Relaxed structures: K2Te3

Biaxial strain was applied to K2Te3 in the (001) plane. Positive strain is tensile. The atoms and the rest of the lattice relaxed, so that the only stress is the imposed one.

K2Te3 (Pnma), +0.75% biaxial strain in the (001) plane, relaxed in PBEsol (GPAW):
{"group": "Pnma", "cell": {"a": 16.168, "b": 10.223, "c": 4.404}, "sites": [["K", "8d", 0.1244, 0.0298, 0.2398], ["Te", "4c", 0.0117, 0.25, 0.6847], ["Te", "4c", 0.1238, 0.75, 0.732], ["Te", "4c", 0.2413, 0.25, 0.8133]]}

K2Te3 (Pnma), +1.5% biaxial strain in the (001) plane, relaxed in PBEsol (GPAW):
{"group": "Pnma", "cell": {"a": 16.288, "b": 10.299, "c": 4.373}, "sites": [["K", "8d", 0.1246, 0.0303, 0.2424], ["Te", "4c", 0.0104, 0.25, 0.6857], ["Te", "4c", 0.124, 0.75, 0.7365], ["Te", "4c", 0.242, 0.25, 0.8132]]}

K2Te3 (Pnma), +2.25% biaxial strain in the (001) plane, relaxed in PBEsol (GPAW):
{"group": "Pnma", "cell": {"a": 16.408, "b": 10.375, "c": 4.348}, "sites": [["K", "8d", 0.1247, 0.0307, 0.2448], ["Te", "4c", 0.0092, 0.25, 0.6864], ["Te", "4c", 0.1242, 0.75, 0.7404], ["Te", "4c", 0.2426, 0.25, 0.813]]}

K2Te3 (Pnma), +2.25% biaxial strain in the (001) plane, other dimensions held, relaxed in PBEsol (GPAW):
{"group": "Pnma", "cell": {"a": 16.408, "b": 10.375, "c": 4.435}, "sites": [["K", "8d", 0.1245, 0.0302, 0.241], ["Te", "4c", 0.0097, 0.25, 0.6817], ["Te", "4c", 0.1237, 0.75, 0.7343], ["Te", "4c", 0.2433, 0.25, 0.817]]}
